Relaxed structures: Mg4Au3Cu

In Mg4Au3Cu, one Au atom in 12 (14-fold site) was replaced by Ga, Pd or Pt. All runs used one cell of 32 atoms, in which the atoms and the lattice relaxed.

Mg4Au3Cu (R-3m), relaxed in HSE06:
{"group": "R-3m", "cell": {"a": 4.598, "c": 22.614}, "sites": [["Au", "3b", 0, 0, 0.5], ["Au", "6c", 0, 0, 0.2533], ["Cu", "3a", 0, 0, 0], ["Mg", "6c", 0, 0, 0.1248], ["Mg", "6c", 0, 0, 0.3749]]}

Ga substituting for Au (14-fold site) in Mg4Au3Cu (R-3m), 1 in 12, relaxed in r2SCAN:
{"group": "R3m", "cell": {"a": 9.151, "c": 22.504}, "sites": [["Au", "3a", 0, 0, 0.2468], ["Au", "3a", 0, 0, 0.9997], ["Au", "9b", 0.0005, 0.5002, 0.7543], ["Au", "9b", 0.1671, 0.3342, 0.5794], ["Au", "9b", 0.1686, 0.3372, 0.3343], ["Cu", "3a", 0, 0, 0.4996], ["Cu", "9b", 0.0039, 0.5019, 0.499], ["Ga", "3a", 0, 0, 0.7523], ["Mg", "3a", 0, 0, 0.1257], ["Mg", "3a", 0, 0, 0.3751], ["Mg", "3a", 0, 0, 0.6225], ["Mg", "3a", 0, 0, 0.8756], ["Mg", "9b", 0.001, 0.5005, 0.8753], ["Mg", "9b", 0.0035, 0.5017, 0.1255], ["Mg", "9b", 0.1673, 0.3346, 0.9579], ["Mg", "9b", 0.1687, 0.3374, 0.7084]]}

Ga substituting for Au (14-fold site) in Mg4Au3Cu (R-3m), 1 in 12, relaxed in PBEsol:
{"group": "R3m", "cell": {"a": 9.123, "c": 22.411}, "sites": [["Au", "3a", 0, 0, 0.247], ["Au", "3a", 0, 0, 0.9992], ["Au", "9b", 0.1668, 0.3336, 0.087], ["Au", "9b", 0.1675, 0.335, 0.5803], ["Au", "9b", 0.169, 0.338, 0.3345], ["Cu", "3a", 0, 0, 0.499], ["Cu", "9b", 0.0022, 0.5011, 0.4994], ["Ga", "3a", 0, 0, 0.751], ["Mg", "3a", 0, 0, 0.1256], ["Mg", "3a", 0, 0, 0.375], ["Mg", "3a", 0, 0, 0.6217], ["Mg", "3a", 0, 0, 0.8749], ["Mg", "9b", 0.0006, 0.5003, 0.8752], ["Mg", "9b", 0.0033, 0.5016, 0.126], ["Mg", "9b", 0.1676, 0.3352, 0.9579], ["Mg", "9b", 0.1691, 0.3383, 0.7087]]}

Ga substituting for Au (14-fold site) in Mg4Au3Cu (R-3m), 1 in 12, relaxed in HSE06:
{"group": "R3m", "cell": {"a": 9.209, "c": 22.613}, "sites": [["Au", "3a", 0, 0, 0.253], ["Au", "3a", 0, 0, 0.5005], ["Au", "9b", 0.0014, 0.5007, 0.2533], ["Au", "9b", 0.0044, 0.5022, 0.4989], ["Au", "9b", 0.1668, 0.3336, 0.0795], ["Cu", "3a", 0, 0, 0.0006], ["Cu", "9b", 0.1681, 0.3361, 0.3341], ["Ga", "3a", 0, 0, 0.7488], ["Mg", "3a", 0, 0, 0.1253], ["Mg", "3a", 0, 0, 0.3746], ["Mg", "3a", 0, 0, 0.6244], ["Mg", "3a", 0, 0, 0.8777], ["Mg", "9b", 0.0016, 0.5008, 0.875], ["Mg", "9b", 0.0048, 0.5024, 0.1252], ["Mg", "9b", 0.167, 0.334, 0.9578], ["Mg", "9b", 0.1686, 0.3371, 0.7078]]}

Pd substituting for Au (14-fold site) in Mg4Au3Cu (R-3m), 1 in 12, relaxed in r2SCAN:
{"group": "R3m", "cell": {"a": 9.122, "c": 22.438}, "sites": [["Au", "3a", 0, 0, 0.2534], ["Au", "3a", 0, 0, 0.5007], ["Au", "9b", 0.0012, 0.5006, 0.2535], ["Au", "9b", 0.0013, 0.5007, 0.746], ["Au", "9b", 0.004, 0.502, 0.4989], ["Cu", "3a", 0, 0, 0.0011], ["Cu", "9b", 0.1679, 0.3358, 0.3338], ["Mg", "3a", 0, 0, 0.1248], ["Mg", "3a", 0, 0, 0.3749], ["Mg", "3a", 0, 0, 0.6275], ["Mg", "3a", 0, 0, 0.8756], ["Mg", "9b", 0.0003, 0.5001, 0.6249], ["Mg", "9b", 0.0006, 0.5003, 0.8753], ["Mg", "9b", 0.0046, 0.5023, 0.3749], ["Mg", "9b", 0.1672, 0.3344, 0.4571], ["Pd", "3a", 0, 0, 0.7489]]}

Pd substituting for Au (14-fold site) in Mg4Au3Cu (R-3m), 1 in 12, relaxed in PBEsol:
{"group": "R3m", "cell": {"a": 9.093, "c": 22.338}, "sites": [["Au", "3a", 0, 0, 0.2472], ["Au", "3a", 0, 0, 0.9993], ["Au", "9b", 0.1672, 0.3345, 0.5806], ["Au", "9b", 0.1673, 0.3346, 0.0865], ["Au", "9b", 0.1684, 0.3369, 0.3343], ["Cu", "3a", 0, 0, 0.4989], ["Cu", "9b", 0.0022, 0.5011, 0.4997], ["Mg", "3a", 0, 0, 0.1253], ["Mg", "3a", 0, 0, 0.3754], ["Mg", "3a", 0, 0, 0.6244], ["Mg", "3a", 0, 0, 0.8723], ["Mg", "9b", 0.0014, 0.5007, 0.3764], ["Mg", "9b", 0.1669, 0.3337, 0.2081], ["Mg", "9b", 0.1669, 0.3339, 0.9579], ["Mg", "9b", 0.169, 0.338, 0.4587], ["Pd", "3a", 0, 0, 0.7506]]}

Pd substituting for Au (14-fold site) in Mg4Au3Cu (R-3m), 1 in 12, relaxed in HSE06:
{"group": "R3m", "cell": {"a": 9.177, "c": 22.545}, "sites": [["Au", "3a", 0, 0, 0.2528], ["Au", "3a", 0, 0, 0.5006], ["Au", "9b", 0.0009, 0.5005, 0.253], ["Au", "9b", 0.001, 0.5005, 0.7466], ["Au", "9b", 0.0028, 0.5014, 0.4992], ["Cu", "3a", 0, 0, 0.0009], ["Cu", "9b", 0.1675, 0.3351, 0.3336], ["Mg", "3a", 0, 0, 0.1248], ["Mg", "3a", 0, 0, 0.3751], ["Mg", "3a", 0, 0, 0.6274], ["Mg", "3a", 0, 0, 0.8748], ["Mg", "9b", 0.0001, 0.5, 0.875], ["Mg", "9b", 0.0005, 0.5003, 0.6249], ["Mg", "9b", 0.0048, 0.5024, 0.3751], ["Mg", "9b", 0.1676, 0.3352, 0.4575], ["Pd", "3a", 0, 0, 0.7492]]}

Pt substituting for Au (14-fold site) in Mg4Au3Cu (R-3m), 1 in 12, relaxed in r2SCAN:
{"group": "R3m", "cell": {"a": 9.118, "c": 22.429}, "sites": [["Au", "3a", 0, 0, 0.0001], ["Au", "3a", 0, 0, 0.247], ["Au", "9b", 0.0001, 0.5001, 0.2464], ["Au", "9b", 0.1669, 0.3338, 0.0869], ["Au", "9b", 0.1672, 0.3344, 0.3338], ["Cu", "3a", 0, 0, 0.5], ["Cu", "9b", 0.0039, 0.502, 0.4993], ["Mg", "3a", 0, 0, 0.1254], ["Mg", "3a", 0, 0, 0.3759], ["Mg", "3a", 0, 0, 0.6262], ["Mg", "3a", 0, 0, 0.8728], ["Mg", "9b", 0.0002, 0.5001, 0.8747], ["Mg", "9b", 0.0006, 0.5003, 0.6245], ["Mg", "9b", 0.004, 0.502, 0.3763], ["Mg", "9b", 0.1694, 0.3388, 0.4581], ["Pt", "3a", 0, 0, 0.7525]]}

Pt substituting for Au (14-fold site) in Mg4Au3Cu (R-3m), 1 in 12, relaxed in PBEsol:
{"group": "R3m", "cell": {"a": 9.09, "c": 22.331}, "sites": [["Au", "3a", 0, 0, 0.0002], ["Au", "3a", 0, 0, 0.2478], ["Au", "9b", 0.0003, 0.5001, 0.2471], ["Au", "9b", 0.1668, 0.3336, 0.0861], ["Au", "9b", 0.1672, 0.3343, 0.3337], ["Cu", "3a", 0, 0, 0.5001], ["Cu", "9b", 0.004, 0.502, 0.4992], ["Mg", "3a", 0, 0, 0.1258], ["Mg", "3a", 0, 0, 0.3761], ["Mg", "3a", 0, 0, 0.626], ["Mg", "3a", 0, 0, 0.8728], ["Mg", "9b", 0.0002, 0.5001, 0.8744], ["Mg", "9b", 0.0007, 0.5003, 0.6242], ["Mg", "9b", 0.004, 0.502, 0.3764], ["Mg", "9b", 0.1692, 0.3384, 0.4584], ["Pt", "3a", 0, 0, 0.7522]]}

Pt substituting for Au (14-fold site) in Mg4Au3Cu (R-3m), 1 in 12, relaxed in HSE06:
{"group": "R3m", "cell": {"a": 9.171, "c": 22.532}, "sites": [["Au", "3a", 0, 0, 0.0001], ["Au", "3a", 0, 0, 0.2476], ["Au", "9b", 0, 0.5, 0.247], ["Au", "9b", 0.1669, 0.3338, 0.0864], ["Au", "9b", 0.1671, 0.3341, 0.3337], ["Cu", "3a", 0, 0, 0.4999], ["Cu", "9b", 0.0036, 0.5018, 0.4994], ["Mg", "3a", 0, 0, 0.1253], ["Mg", "3a", 0, 0, 0.3757], ["Mg", "3a", 0, 0, 0.6267], ["Mg", "3a", 0, 0, 0.8726], ["Mg", "9b", 0.0009, 0.5004, 0.6248], ["Mg", "9b", 0.0048, 0.5024, 0.3761], ["Mg", "9b", 0.1667, 0.3335, 0.2081], ["Mg", "9b", 0.1699, 0.3397, 0.4579], ["Pt", "3a", 0, 0, 0.7521]]}
